Relaxed structures from a DFT study of Mo on As's site in As2Se3 (P21/c)

They can include metastable forms and reference structures, such as a clean host or a free molecule. Learned potentials proposed many of the starting structures, and made any amorphous part.

A periodic cell (As47MoSe72, charge -1, atomic moments summing to 1.7 μB), relaxed in r2SCAN+rVV10:
120
Lattice="0.1042 9.9959 12.0943 -0.1042 9.9959 -12.0943 -12.9675 9.9959 -0.0064" pbc="T T T"
Se -2.398 12.054 -10.529
Se -6.432 15.882 -10.22
As -11.419 18.035 -9.233
As -3.338 13.302 -8.627
Se -0.403 10.905 -7.905
Se -4.124 10.51 -7.466
Se -1.424 14.25 -7.548
Se -12.776 16.965 -7.51
Se -8.43 16.964 -7.514
Se -6.486 13.588 -7.276
Mo -2.339 12.11 -6.576
As -5.838 11.566 -6.116
As -10.414 21.709 -6.135
As -2.752 8.137 -5.895
As -11.407 18.236 -5.926
As -7.014 18.182 -5.933
Se -4.219 12.92 -4.96
Se -6.351 16.134 -4.875
Se -10.713 16.192 -4.875
Se -2.041 16.151 -4.852
Se -2.09 6.081 -4.798
Se -0.63 12.77 -4.693
Se -8.885 12.986 -4.69
Se -8.979 22.924 -4.551
Se -4.257 8.981 -4.162
Se -12.951 19.053 -4.242
Se -8.514 19.057 -4.216
Se -4.211 19.052 -4.208
As -0.5 6.942 -3.203
As -9.113 16.947 -3.222
As -4.791 16.936 -3.2
As -0.483 16.942 -3.18
As -4.801 6.874 -3.139
As -1.893 11.9 -2.869
As -10.228 11.994 -2.943
As -5.927 21.928 -2.761
As -10.409 21.97 -2.822
As -6.264 12.056 -2.666
Se -10.756 14.072 -1.897
Se -2.161 4.095 -1.775
Se -2.424 14.03 -1.815
Se -10.963 24.09 -1.835
Se -6.618 14.209 -1.717
Se -1.887 8.01 -1.499
Se -10.483 17.973 -1.482
Se -6.181 17.988 -1.477
Se -1.899 17.978 -1.475
Se -6.224 7.922 -1.444
Se -8.382 11.205 -1.392
Se -12.93 11.18 -1.197
Se -0.197 11.193 -1.224
Se -8.819 21.167 -1.173
Se -4.662 11.167 -1.096
Se -4.338 21.218 -1.078
As -12.527 23.226 -0.165
As -12.179 13.172 -0.084
As -3.913 13.23 -0.077
As -8.116 23.203 -0.12
As -3.673 3.283 -0.019
As -8.231 13.189 0.025
As -0.428 6.848 0.072
As -9.088 16.747 0.123
As -0.522 16.743 0.139
As -4.791 16.757 0.133
As -4.81 6.73 0.163
As -9.171 26.738 0.15
Se -12.719 18.881 1.149
Se -8.493 8.793 1.192
Se -4.177 8.801 1.19
Se -10.634 11.898 1.236
Se -8.404 18.79 1.177
Se -4.169 18.788 1.24
Se -12.918 28.792 1.22
Se -11.085 22.039 1.44
Se -6.668 22.011 1.446
Se -2.461 11.981 1.482
Se -6.77 11.997 1.573
Se -1.941 5.975 1.731
Se -2.039 15.846 1.835
Se -10.614 15.933 1.845
Se -6.312 15.867 1.845
Se -10.711 25.919 1.85
As -2.566 8.037 2.825
As -11.152 18.081 2.81
As -6.928 8 2.863
As -2.626 17.935 2.907
As -6.869 17.974 2.875
As -12.48 12.947 3.223
As -12.467 23.018 3.187
As -8.05 22.964 3.206
As -8.182 12.986 3.321
As -3.812 12.98 3.256
Se -8.703 20.836 4.145
Se -0.046 10.894 4.199
Se -8.727 10.852 4.292
Se -4.393 10.864 4.258
Se -3.94 6.988 4.558
Se -4.013 16.833 4.604
Se -8.292 16.975 4.601
Se -12.559 17.115 4.559
Se -10.864 23.772 4.84
Se -10.879 13.759 4.881
Se -2.227 13.756 4.917
Se -6.562 13.756 4.953
As -10.202 21.704 5.847
As -5.888 11.71 5.995
As -1.526 11.712 5.959
As -2.575 8.212 6.179
As -6.852 18.162 6.207
As -11.184 18.273 6.211
Se -10.572 16.193 7.232
Se -6.291 16.105 7.292
Se -0.104 12.94 7.539
Se -4.459 12.931 7.575
Se -12.746 19.065 7.913
Se -8.387 19.064 7.909
As -9.024 16.965 8.93
As -1.493 11.972 9.317
Se -6.494 14.047 10.263
Se -10.431 18.001 10.64

A periodic cell (As47MoSe72, charge -2, atomic moments summing to 1.1 μB), relaxed in r2SCAN+rVV10:
120
Lattice="0.1042 9.9959 12.0943 -0.1042 9.9959 -12.0943 -12.9675 9.9959 -0.0064" pbc="T T T"
Se -2.33 12.044 -10.558
Se -6.428 15.87 -10.2
As -11.441 18.004 -9.234
As -3.299 13.301 -8.635
Se -0.331 10.905 -7.942
Se -4.044 10.493 -7.472
Se -1.511 14.31 -7.503
Se -12.79 16.932 -7.5
Se -8.435 16.944 -7.499
Se -6.422 13.582 -7.294
Mo -2.249 12.099 -6.61
As -10.369 21.708 -6.158
As -5.753 11.578 -6.123
As -2.777 8.136 -5.896
As -11.42 18.22 -5.93
As -7.028 18.179 -5.926
Se -4.107 12.994 -5.088
Se -6.345 16.137 -4.873
Se -10.743 16.181 -4.854
Se -2.032 16.171 -4.867
Se -2.113 6.079 -4.779
Se -0.528 12.779 -4.726
Se -8.839 12.968 -4.631
Se -8.947 22.931 -4.563
Se -12.97 19.051 -4.258
Se -4.274 8.986 -4.162
Se -8.521 19.046 -4.203
Se -4.204 19.07 -4.19
As -0.518 6.946 -3.195
As -9.128 16.932 -3.215
As -4.79 16.946 -3.2
As -0.491 16.96 -3.187
As -4.814 6.874 -3.132
As -10.227 11.964 -2.88
As -1.83 11.951 -2.91
As -5.997 12.105 -2.775
As -5.917 21.937 -2.755
As -10.388 21.979 -2.838
Se -2.139 4.092 -1.784
Se -10.81 14.055 -1.848
Se -2.329 14.074 -1.818
Se -10.937 24.089 -1.823
Se -6.599 14.145 -1.738
Se -1.895 8.018 -1.486
Se -10.485 17.968 -1.472
Se -6.188 17.996 -1.483
Se -1.909 17.981 -1.471
Se -6.243 7.924 -1.435
Se -12.945 11.138 -1.223
Se -8.622 11.17 -1.245
Se -0.158 11.192 -1.249
Se -8.801 21.164 -1.183
Se -4.534 11.206 -1.12
Se -4.314 21.219 -1.09
As -12.498 23.209 -0.151
As -12.269 13.13 -0.084
As -3.798 13.241 -0.069
As -8.104 23.195 -0.117
As -3.623 3.263 -0.005
As -8.162 13.19 -0.045
As -0.445 6.854 0.093
As -9.085 16.743 0.131
As -0.544 16.715 0.128
As -4.805 16.754 0.128
As -9.183 26.7 0.148
As -4.827 6.738 0.171
Se -8.544 8.758 1.208
Se -4.229 8.82 1.198
Se -8.405 18.794 1.179
Se -4.187 18.781 1.247
Se -12.709 18.889 1.15
Se -12.952 28.759 1.23
Se -10.86 11.824 1.398
Se -6.65 22.001 1.441
Se -6.721 11.955 1.507
Se -2.387 11.978 1.51
Se -11.055 22.014 1.455
Se -1.947 6.027 1.78
Se -2.066 15.829 1.827
Se -6.319 15.865 1.845
Se -10.605 15.943 1.862
Se -10.723 25.883 1.852
As -2.595 8.106 2.828
As -11.145 18.097 2.819
As -6.955 7.987 2.866
As -2.643 17.922 2.912
As -6.87 17.974 2.878
As -12.365 12.898 3.112
As -12.418 23.007 3.213
As -8.012 22.95 3.225
As -8.128 12.928 3.254
As -3.781 12.972 3.253
Se -0.031 10.887 4.21
Se -8.67 20.832 4.181
Se -8.686 10.817 4.273
Se -4.364 10.862 4.272
Se -3.962 7.065 4.565
Se -4.033 16.82 4.612
Se -8.305 16.975 4.599
Se -12.573 17.138 4.556
Se -10.81 13.731 4.816
Se -6.543 13.745 4.91
Se -2.202 13.756 4.915
Se -10.801 23.76 4.851
As -10.147 21.715 5.912
As -5.879 11.715 5.99
As -1.509 11.714 5.963
As -2.568 8.247 6.184
As -6.873 18.158 6.215
As -11.179 18.283 6.204
Se -10.606 16.183 7.208
Se -6.295 16.093 7.29
Se -0.095 12.946 7.532
Se -4.46 12.947 7.575
Se -8.384 19.037 7.933
Se -12.722 19.085 7.918
As -9.034 16.919 8.906
As -1.492 11.972 9.291
Se -6.482 14.057 10.275
Se -10.443 17.943 10.626

A periodic cell (As23MoSe36, charge -2, atomic moments summing to 1.1 μB), relaxed in r2SCAN+rVV10:
60
Lattice="0 9.9959 0 0.1042 0 12.0943 12.9675 0 0.0064" pbc="T T T"
As 4.563 2.998 0.039
As 12.349 6.83 0.111
As 3.715 6.733 0.172
As 8.1 6.782 0.189
Se 4.344 8.82 1.166
Se 0.081 8.868 1.188
Se 8.706 8.884 1.181
Se 2.455 2.193 1.254
Se 10.674 2.283 1.283
Se 6.111 1.885 1.575
Se 10.865 5.999 1.843
Se 2.177 5.916 1.885
Se 6.583 5.959 1.915
As 9.03 3.224 2.788
As 1.582 8.036 2.882
As 5.918 8.094 2.852
As 10.293 8.15 2.859
As 4.867 2.915 3.404
As 12.996 2.744 3.696
Se 9.271 1.037 4.162
Se 4.212 0.788 4.291
Se 12.836 0.519 4.397
Se 10.295 4.203 4.572
Se 0.19 6.948 4.584
Se 4.582 7.005 4.589
Se 8.824 7.268 4.592
Se 2.005 3.694 4.847
Se 6.656 3.59 4.921
Mo 11.21 2.121 5.571
As 7.513 1.532 5.823
As 2.659 1.727 5.957
As 1.586 8.22 6.17
As 5.996 8.23 6.181
As 10.297 8.344 6.24
Se 2.28 6.162 7.22
Se 6.572 6.16 7.248
Se 10.891 6.163 7.215
Se 9.116 2.585 7.265
Se 4.248 2.94 7.39
Se 12.782 2.945 7.374
Se 0.097 9.055 7.892
Se 4.424 9.066 7.877
Se 8.744 9.021 7.977
As 8.175 6.84 8.928
As 3.844 6.949 8.892
As 12.448 6.894 8.888
As 2.933 1.983 9.168
As 11.542 2.014 9.25
As 7.05 2.112 9.26
Se 6.673 4.234 10.116
Se 10.909 4.176 10.089
Se 2.476 4.121 10.179
Se 4.751 1.131 10.622
Se 2.44 7.944 10.63
Se 6.784 7.919 10.642
Se 11.072 8.012 10.587
Se 0.264 1.307 10.882
Se 8.603 1.278 10.907
As 9.271 3.404 11.814
As 0.946 3.342 11.949

A periodic cell (As47MoSe72, atomic moments summing to 2.6 μB), relaxed in r2SCAN+rVV10:
120
Lattice="0.1042 9.9959 12.0943 -0.1042 9.9959 -12.0943 -12.9675 9.9959 -0.0064" pbc="T T T"
Se -2.434 12.031 -10.69
Se -6.456 15.892 -10.238
As -11.401 18.036 -9.25
As -3.821 13.08 -8.976
Se -4.147 10.95 -7.766
Se -0.382 10.861 -7.842
Se -12.795 17.011 -7.517
Se -8.453 16.999 -7.513
Se -6.525 13.775 -7.277
Se -2.302 13.885 -7.304
As -5.926 11.739 -6.206
Mo -2.07 11.712 -6.171
As -10.356 21.716 -6.201
As -2.701 8.272 -5.893
As -7.054 18.231 -5.919
As -11.403 18.256 -5.928
Se -2.058 6.208 -4.865
Se -2.07 16.138 -4.867
Se -10.759 16.199 -4.873
Se -6.412 16.181 -4.859
Se -4.407 12.893 -4.675
Se -0.359 12.794 -4.612
Se -8.867 12.966 -4.603
Se -8.937 22.945 -4.616
Se -4.242 9.072 -4.179
Se -12.9 19.094 -4.185
Se -8.566 19.071 -4.194
Se -4.211 19.06 -4.186
As -4.835 6.941 -3.193
As -0.487 6.969 -3.183
As -4.823 16.948 -3.196
As -0.502 16.929 -3.199
As -9.171 16.955 -3.207
As -5.902 11.914 -2.867
As -10.267 11.962 -2.861
As -10.342 21.97 -2.87
As -5.995 21.953 -2.873
As -1.658 11.89 -2.824
Se -2.249 4.09 -1.906
Se -2.278 14.033 -1.867
Se -6.493 14.061 -1.915
Se -10.858 14.065 -1.842
Se -10.869 24.089 -1.85
Se -6.236 7.951 -1.465
Se -1.903 7.979 -1.458
Se -1.913 17.945 -1.477
Se -10.558 17.963 -1.463
Se -6.225 17.959 -1.466
Se -0.067 1.189 -1.221
Se -8.649 11.176 -1.234
Se -0.037 11.172 -1.155
Se -8.738 21.172 -1.216
Se -4.401 21.182 -1.219
Se -4.422 11.155 -1.149
As -3.756 3.25 -0.181
As -8.027 13.235 -0.186
As -8.103 23.22 -0.156
As -12.403 13.219 -0.129
As -3.769 13.235 -0.123
As -12.391 23.235 -0.137
As -4.829 6.736 0.138
As -0.514 6.742 0.135
As -9.161 16.723 0.13
As -0.514 16.724 0.123
As -4.815 16.75 0.137
As -9.175 26.729 0.134
Se -8.53 8.791 1.182
Se -4.212 8.796 1.191
Se -12.831 18.784 1.19
Se -8.515 18.782 1.174
Se -4.175 18.806 1.184
Se -12.863 28.787 1.162
Se -6.679 21.989 1.442
Se -11.061 11.977 1.483
Se -6.687 12.007 1.458
Se -2.36 12.007 1.468
Se -10.988 22.008 1.46
Se -2.03 5.915 1.859
Se -10.667 15.878 1.856
Se -6.316 15.901 1.869
Se -2.024 15.892 1.854
Se -10.691 25.908 1.863
As -6.95 8.016 2.847
As -6.942 18.016 2.846
As -2.577 18.027 2.833
As -2.626 8.033 2.855
As -11.253 17.999 2.851
As -12.534 12.939 3.222
As -8.126 13.013 3.172
As -3.769 13.012 3.195
As -12.392 23.012 3.187
As -8.057 22.999 3.184
Se -8.723 10.896 4.163
Se -4.365 10.894 4.184
Se -0.018 10.898 4.182
Se -8.639 20.887 4.192
Se -4.04 7.042 4.585
Se -12.666 16.997 4.576
Se -8.339 16.998 4.578
Se -3.988 17.06 4.586
Se -6.544 13.786 4.839
Se -10.802 23.785 4.846
Se -10.932 13.755 4.852
Se -2.183 13.788 4.854
As -5.896 11.735 5.891
As -1.536 11.735 5.902
As -10.169 21.736 5.905
As -2.605 8.211 6.181
As -11.267 18.22 6.173
As -6.947 18.227 6.176
Se -10.629 16.163 7.222
Se -6.3 16.174 7.225
Se -4.498 12.965 7.485
Se -0.131 12.972 7.486
Se -12.779 19.052 7.9
Se -8.46 19.063 7.901
As -9.058 16.943 8.892
As -1.541 11.964 9.212
Se -6.492 14.074 10.213
Se -10.46 17.959 10.622

A periodic cell (As23MoSe36, charge -1), relaxed in r2SCAN+rVV10:
60
Lattice="0 9.9959 0 0.1042 0 12.0943 12.9675 0 0.0064" pbc="T T T"
As 9.274 3.287 0.031
As 12.337 6.873 0.099
As 3.678 6.78 0.151
As 8.012 6.765 0.177
Se 4.375 8.813 1.215
Se 12.927 8.919 1.203
Se 8.603 8.811 1.277
Se 2.067 2.008 1.418
Se 6.28 2.001 1.478
Se 10.72 2.075 1.527
Se 10.843 5.935 1.745
Se 6.469 5.863 1.864
Se 2.119 6.004 1.857
As 1.574 8.158 2.819
As 5.89 7.956 2.903
As 10.174 7.966 2.905
As 0.553 2.86 3.198
As 4.917 2.954 3.265
As 9.713 3.262 3.536
Se 4.253 0.825 4.205
Se 12.514 0.903 4.183
Se 8.809 6.82 4.593
Se 4.479 6.924 4.61
Se 0.229 7.133 4.57
Se 9.085 0.535 4.677
Se 11.489 4.338 4.669
Se 6.619 3.508 4.863
Se 2.098 3.726 4.854
Mo 10.842 2.237 5.601
As 7.213 1.426 5.943
As 2.761 1.714 5.936
As 5.958 8.081 6.195
As 10.168 8.094 6.199
As 1.553 8.32 6.226
Se 8.867 2.755 7.099
Se 2.175 6.231 7.24
Se 6.542 6.037 7.299
Se 12.584 2.83 7.377
Se 10.764 6.044 7.367
Se 4.227 2.924 7.481
Se 4.471 9.023 7.897
Se 8.652 8.954 7.912
Se 12.86 9.059 7.851
As 3.774 6.945 8.91
As 12.374 6.935 8.918
As 8.118 6.854 8.966
As 2.809 1.987 9.232
As 11.345 1.969 9.251
As 7.174 1.967 9.377
Se 2.253 4.087 10.266
Se 6.591 4.082 10.296
Se 10.83 4.094 10.332
Se 2.419 8.024 10.627
Se 10.996 8.041 10.608
Se 6.719 7.958 10.658
Se 0.092 1.19 10.802
Se 4.462 1.183 10.835
Se 8.68 1.222 11.048
As 0.682 3.192 11.944
As 4.984 3.211 11.997

A periodic cell (As23MoSe36, charge +3), relaxed in HSE06:
60
Lattice="0 9.9959 0 0.1042 0 12.0943 12.9675 0 0.0064" pbc="T T T"
As 3.738 6.75 0.148
As 12.473 6.828 0.124
As 8.12 6.837 0.158
Se 0.113 8.843 1.217
Se 4.384 8.771 1.216
Se 8.757 8.852 1.243
Se 10.522 2.133 1.398
Se 1.934 2.057 1.466
Se 6.335 2.086 1.59
Se 2.211 5.926 1.844
Se 6.599 5.932 1.829
Se 10.875 5.968 1.751
As 10.343 8.029 2.85
As 1.667 8.018 2.868
As 5.96 7.996 2.871
As 9.195 3.141 3.086
As 0.521 3.039 3.157
As 4.912 3.057 3.327
Se 4.287 0.905 4.188
Se 12.433 1.081 4.198
Se 9.061 1.054 4.341
Se 10.959 4.356 4.568
Se 0.273 7.01 4.576
Se 4.625 6.951 4.6
Se 8.944 7.053 4.59
Se 2.026 3.716 4.887
Se 6.556 3.706 4.973
Mo 10.931 2.352 5.641
As 2.716 1.643 5.857
As 7.212 1.63 5.925
As 6.017 8.146 6.2
As 1.688 8.158 6.189
As 10.374 8.189 6.21
Se 8.955 2.655 7.225
Se 2.326 6.135 7.262
Se 6.679 6.146 7.3
Se 10.973 6.15 7.278
Se 12.32 2.803 7.467
Se 4.093 2.855 7.465
Se 0.167 9.025 7.864
Se 4.471 9.021 7.872
Se 8.848 9.031 7.902
As 3.879 6.945 8.92
As 8.234 6.964 8.941
As 12.58 6.957 8.919
As 2.895 1.842 9.273
As 11.126 1.812 9.463
As 6.824 1.961 9.453
Se 10.693 4.04 10.227
Se 2.311 3.92 10.279
Se 6.471 4.168 10.337
Se 2.493 7.973 10.628
Se 6.826 7.994 10.629
Se 11.174 7.986 10.602
Se 4.814 1.183 10.758
Se 12.902 1.175 10.915
Se 8.487 1.213 11.032
As 0.661 3.224 11.913
As 9.142 3.352 11.935
As 5.039 3.27 12.081

A periodic cell (As23MoSe36, charge +2, net moment 1 μB), relaxed in HSE06:
60
Lattice="0 9.9959 0 0.1042 0 12.0943 12.9675 0 0.0064" pbc="T T T"
As 12.46 6.82 0.136
As 3.742 6.753 0.157
As 8.124 6.837 0.165
Se 0.106 8.845 1.213
Se 4.397 8.777 1.214
Se 8.754 8.862 1.23
Se 10.549 2.137 1.388
Se 1.971 2.073 1.482
Se 6.296 2.097 1.554
Se 6.603 5.938 1.838
Se 10.868 5.988 1.772
Se 2.215 5.94 1.853
As 10.346 8.064 2.848
As 1.652 8.033 2.871
As 5.968 8.007 2.87
As 9.162 3.095 3.062
As 0.54 3.048 3.197
As 4.896 3.063 3.307
Se 4.313 0.91 4.189
Se 12.475 1.114 4.19
Se 9.008 1.012 4.325
Se 10.812 4.321 4.575
Se 0.265 7.012 4.578
Se 4.628 6.973 4.601
Se 8.937 7.117 4.596
Se 2.083 3.74 4.893
Se 6.553 3.727 4.945
Mo 10.797 2.316 5.647
As 2.751 1.67 5.866
As 7.198 1.666 5.924
As 1.665 8.169 6.196
As 6.014 8.164 6.207
As 10.381 8.213 6.23
Se 8.881 2.657 7.332
Se 2.324 6.145 7.257
Se 6.679 6.158 7.293
Se 10.96 6.154 7.266
Se 12.419 2.495 7.415
Se 4.145 2.87 7.472
Se 0.149 8.989 7.896
Se 4.47 9.024 7.884
Se 8.842 9.028 7.921
As 3.874 6.942 8.918
As 12.566 6.906 8.923
As 8.236 6.952 8.944
As 2.896 1.879 9.265
As 11.202 1.844 9.421
As 6.85 1.899 9.445
Se 10.732 4.048 10.224
Se 2.319 3.968 10.257
Se 6.496 4.13 10.27
Se 2.489 7.96 10.63
Se 6.825 7.983 10.631
Se 11.177 7.972 10.603
Se 4.723 1.204 10.809
Se 12.968 1.203 10.922
Se 8.479 1.215 11.045
As 0.708 3.242 11.922
As 9.17 3.348 11.914
As 5.034 3.297 12.032

A periodic cell (As23MoSe36, charge +1, net moment 2 μB), relaxed in HSE06:
60
Lattice="0 9.9959 0 0.1042 0 12.0943 12.9675 0 0.0064" pbc="T T T"
As 3.776 6.744 0.182
As 8.145 6.791 0.2
As 12.457 6.773 0.198
Se 0.156 8.827 1.191
Se 4.426 8.802 1.185
Se 8.775 8.854 1.2
Se 1.952 2.106 1.443
Se 10.568 2.118 1.412
Se 6.22 2.103 1.462
Se 2.258 5.951 1.899
Se 6.619 5.975 1.901
Se 10.92 6.006 1.916
As 10.383 8.146 2.844
As 1.695 8.063 2.881
As 5.983 8.073 2.867
As 0.479 3.012 3.143
As 9.248 3.155 3.138
As 4.868 3.102 3.208
Se 12.778 0.879 4.168
Se 4.284 0.983 4.163
Se 8.874 1.036 4.339
Se 0.27 7.1 4.597
Se 4.622 7.054 4.597
Se 9.006 7.259 4.631
Se 10.811 3.793 4.83
Se 1.978 3.753 4.862
Se 6.512 3.817 4.851
Mo 11.069 1.527 5.676
As 2.754 1.739 5.874
As 7.084 1.791 5.91
As 1.702 8.227 6.22
As 5.992 8.242 6.219
As 10.343 8.426 6.285
Se 2.337 6.167 7.226
Se 6.68 6.207 7.245
Se 11.045 6.331 7.178
Se 12.397 2.654 7.417
Se 8.562 2.827 7.525
Se 4.141 2.933 7.468
Se 4.472 9.025 7.93
Se 0.247 9.039 7.984
Se 8.79 9.084 8
As 3.891 6.916 8.911
As 8.23 6.936 8.929
As 12.584 6.931 8.937
As 2.769 1.958 9.223
As 11.276 1.722 9.348
As 7.041 1.911 9.255
Se 10.749 3.924 10.15
Se 2.185 4.063 10.204
Se 6.489 4.053 10.184
Se 2.507 7.917 10.638
Se 11.183 7.927 10.649
Se 6.84 7.921 10.653
Se 4.341 1.207 10.887
Se 13.021 1.165 10.909
Se 8.517 1.179 10.988
As 0.648 3.249 11.888
As 4.959 3.271 11.907
As 9.23 3.267 11.903

A periodic cell (As23MoSe36, net moment 3 μB), relaxed in HSE06:
60
Lattice="0 9.9959 0 0.1042 0 12.0943 12.9675 0 0.0064" pbc="T T T"
As 3.793 6.73 0.205
As 12.467 6.747 0.197
As 8.174 6.773 0.209
Se 0.151 8.814 1.177
Se 4.457 8.796 1.184
Se 8.793 8.849 1.19
Se 10.574 2.143 1.415
Se 1.895 2.08 1.497
Se 6.194 2.083 1.452
Se 2.269 5.973 1.925
Se 6.656 5.983 1.924
Se 10.93 6.018 1.927
As 10.409 8.172 2.846
As 1.684 8.097 2.885
As 6.013 8.086 2.875
As 9.2 3.171 3.124
As 0.398 3.002 3.208
As 4.807 3.07 3.188
Se 12.652 0.924 4.173
Se 4.226 0.96 4.157
Se 8.819 1.016 4.24
Se 0.281 7.115 4.606
Se 4.646 7.066 4.601
Se 9.02 7.291 4.636
Se 6.446 3.786 4.835
Se 10.687 3.902 4.826
Se 1.983 3.771 4.857
As 7.08 1.732 5.832
Mo 10.891 1.665 5.838
As 2.671 1.74 5.864
As 1.703 8.248 6.233
As 6.025 8.23 6.234
As 10.373 8.423 6.303
Se 2.35 6.173 7.219
Se 6.709 6.182 7.241
Se 11.058 6.308 7.188
Se 12.597 2.691 7.439
Se 8.604 2.793 7.42
Se 4.094 2.904 7.465
Se 0.252 9.04 8.003
Se 4.51 9.004 7.952
Se 8.803 9.053 8.017
As 3.904 6.889 8.911
As 8.253 6.904 8.937
As 12.601 6.913 8.933
As 2.735 1.937 9.227
As 7.104 1.871 9.218
As 11.364 1.837 9.278
Se 6.508 4.015 10.135
Se 2.194 4.043 10.23
Se 10.761 3.992 10.157
Se 2.532 7.892 10.646
Se 11.2 7.912 10.648
Se 6.856 7.885 10.66
Se 4.353 1.175 10.853
Se 12.998 1.183 10.935
Se 8.567 1.189 10.968
As 0.652 3.245 11.926
As 4.968 3.236 11.866
As 9.25 3.286 11.894

A periodic cell (As23MoSe36, charge -1, net moment 2 μB), relaxed in HSE06:
60
Lattice="0 9.9959 0 0.1042 0 12.0943 12.9675 0 0.0064" pbc="T T T"
As 4.739 3.179 0.014
As 9.193 3.261 0.047
As 12.325 6.888 0.099
As 8.008 6.747 0.182
As 3.667 6.81 0.165
Se 2.295 1.995 1.239
Se 4.394 8.814 1.22
Se 12.85 8.92 1.228
Se 8.603 8.772 1.281
Se 6.207 2.007 1.532
Se 10.657 2.058 1.585
Se 10.821 5.946 1.723
Se 2.095 6.081 1.849
Se 6.452 5.887 1.852
As 1.531 8.211 2.816
As 10.16 7.932 2.915
As 5.903 7.966 2.902
As 0.5 3.017 3.188
As 4.897 2.939 3.338
As 9.771 3.275 3.508
Se 4.203 0.828 4.232
Se 12.755 0.964 4.16
Se 11.651 4.248 4.571
Se 8.816 6.783 4.588
Se 4.493 6.989 4.615
Se 0.237 7.171 4.574
Se 9.046 0.463 4.666
Se 2.125 3.793 4.811
Se 6.651 3.474 4.878
Mo 10.807 2.086 5.545
As 2.658 1.741 5.861
As 7.315 1.461 6.01
As 10.162 8.015 6.209
As 5.974 8.105 6.206
As 1.53 8.336 6.25
Se 8.926 2.787 7.19
Se 6.499 6.055 7.294
Se 2.192 6.275 7.253
Se 12.494 2.764 7.408
Se 4.179 2.926 7.384
Se 10.772 5.987 7.361
Se 8.654 8.898 7.894
Se 12.827 9.027 7.86
Se 4.472 9.051 7.883
As 8.096 6.814 8.941
As 12.345 6.921 8.911
As 3.785 6.99 8.911
As 2.897 1.985 9.168
As 11.323 1.91 9.295
As 6.927 2.059 9.512
Se 2.381 4.054 10.198
Se 10.769 4.003 10.374
Se 6.489 4.193 10.43
Se 6.732 7.909 10.643
Se 2.443 8.04 10.633
Se 10.978 8.003 10.598
Se 4.727 1.218 10.69
Se 0.15 1.229 10.786
Se 8.523 1.226 11.09
As 0.866 3.186 11.927

A periodic cell (As23MoSe36, charge -2, net moment 1 μB), relaxed in HSE06:
60
Lattice="0 9.9959 0 0.1042 0 12.0943 12.9675 0 0.0064" pbc="T T T"
As 8.173 6.756 0.248
As 12.453 6.79 0.25
As 3.807 6.682 0.26
Se 0.226 8.844 1.197
Se 4.474 8.753 1.22
Se 8.702 8.871 1.195
Se 6.196 2.058 1.423
Se 10.585 2.239 1.374
Se 1.833 2.163 1.485
Se 2.25 5.971 1.977
Se 6.684 5.952 1.991
Se 10.929 6.138 2.028
As 10.405 8.341 2.835
As 6.018 8.05 2.928
As 1.688 8.099 2.956
As 9.191 3.337 3.053
As 4.789 3.028 3.159
As 0.333 3.071 3.205
Se 4.182 0.917 4.113
Se 12.612 0.935 4.089
Se 8.847 1.129 4.088
Se 4.643 7.014 4.636
Se 0.223 7.211 4.679
Se 6.397 3.744 4.823
Se 1.983 3.764 4.827
Se 9.154 7.646 4.75
Se 10.575 3.852 4.893
As 7.153 1.68 5.745
Mo 10.829 1.452 5.778
As 2.602 1.7 5.81
As 6.055 8.172 6.272
As 1.729 8.257 6.308
As 10.354 9.149 6.293
Se 2.373 6.139 7.227
Se 11.044 6.574 7.192
Se 12.607 2.481 7.33
Se 8.659 2.749 7.342
Se 6.735 6.124 7.266
Se 4.055 2.802 7.434
Se 4.541 8.945 8
Se 8.564 9.153 8.023
Se 0.448 9.021 8.173
As 3.929 6.819 8.927
As 12.549 6.862 8.93
As 8.306 6.954 8.911
As 7.164 1.817 9.139
As 11.379 1.745 9.192
As 2.692 1.878 9.216
Se 10.769 3.95 10
Se 6.504 3.962 10.076
Se 2.186 4.011 10.177
Se 2.563 7.824 10.677
Se 6.826 7.79 10.696
Se 11.201 7.921 10.694
Se 4.327 1.131 10.837
Se 8.603 1.188 10.926
Se 12.984 1.185 10.943
As 4.985 3.196 11.812
As 9.289 3.311 11.795
As 0.608 3.277 11.877

A periodic cell (As23MoSe36, charge -3), relaxed in HSE06:
60
Lattice="0 9.9959 0 0.1042 0 12.0943 12.9675 0 0.0064" pbc="T T T"
As 3.819 6.654 0.295
As 8.233 6.772 0.281
As 12.45 6.811 0.3
Se 4.481 8.736 1.236
Se 0.287 8.878 1.196
Se 8.675 8.926 1.199
Se 10.611 2.268 1.338
Se 6.199 2.028 1.41
Se 1.824 2.15 1.6
Se 2.255 5.957 2.011
Se 6.724 5.955 2.009
Se 10.933 6.223 2.104
As 10.407 8.455 2.83
As 6.036 8.051 2.938
As 9.179 3.346 3.003
As 1.68 8.086 2.99
As 4.725 2.975 3.11
As 0.382 3.132 3.264
Se 4.198 0.871 4.109
Se 8.885 1.189 4.135
Se 12.461 1.081 4.157
Se 4.668 7.012 4.653
Se 0.196 7.214 4.708
Se 6.317 3.748 4.771
Se 9.212 7.812 4.796
Se 2.087 3.756 4.863
Se 10.427 3.995 4.922
As 7.051 1.688 5.672
As 2.639 1.68 5.853
Mo 10.777 1.679 5.958
As 1.709 8.234 6.346
As 6.079 8.166 6.289
As 10.336 9.321 6.389
Se 12.804 2.584 7.219
Se 6.826 6.12 7.244
Se 8.541 2.792 7.256
Se 2.373 6.109 7.251
Se 11.039 6.39 7.277
Se 4.059 2.758 7.49
Se 4.567 8.902 8.028
Se 8.573 9.157 8.057
Se 0.424 8.981 8.198
As 11.225 1.702 8.618
As 3.937 6.771 8.943
As 8.432 6.911 8.889
As 12.531 6.79 8.973
As 7.121 1.809 9.118
As 2.603 1.815 9.283
Se 10.67 3.897 9.771
Se 6.47 3.939 10.069
Se 2.229 3.976 10.226
Se 6.885 7.717 10.685
Se 2.585 7.787 10.696
Se 11.186 7.893 10.729
Se 0.173 1.11 10.881
Se 4.3 1.074 10.861
Se 8.616 1.167 10.854
As 9.346 3.296 11.665
As 4.956 3.144 11.805
As 0.584 3.128 11.873
